Relaxed structures: WN

Films of WN with (10-10) faces were cut to different thicknesses. Each has the bulk's composition, and bare surfaces. The in-plane lattice was held at the bulk's, and all atoms relaxed.

The (10-10) surface of WN (P63/mmc), 7.3 Å film, relaxed in PBEsol (GPAW):
12
Lattice="2.823 0 0 0 5.7508 0 0 0 19.5195" pbc="T T F"
N 0 4.313 6.656
W 1.412 2.947 7.398
W 1.412 5.679 7.398
N 0 1.438 7.912
N 1.412 4.313 8.991
W 0 0 9.76
W 0 2.875 9.76
N 1.412 1.438 10.529
N 0 4.313 11.608
W 1.412 0.072 12.121
W 1.412 2.804 12.121
N 0 1.438 12.863

The (10-10) surface of WN (P63/mmc), 9.8 Å film, relaxed in PBEsol (GPAW):
16
Lattice="2.823 0 0 0 5.7508 0 0 0 21.9644" pbc="T T F"
N 0 4.313 6.683
W 1.412 2.946 7.43
W 1.412 5.68 7.43
N 0 1.438 7.857
N 1.412 4.313 9.024
W 0 0.022 9.722
W 0 2.854 9.722
N 1.412 1.438 10.587
N 0 4.313 11.378
W 1.412 2.897 12.242
W 1.412 5.729 12.242
N 0 1.438 12.94
N 1.412 4.313 14.107
W 0 0.071 14.534
W 0 2.805 14.534
N 1.412 1.438 15.281
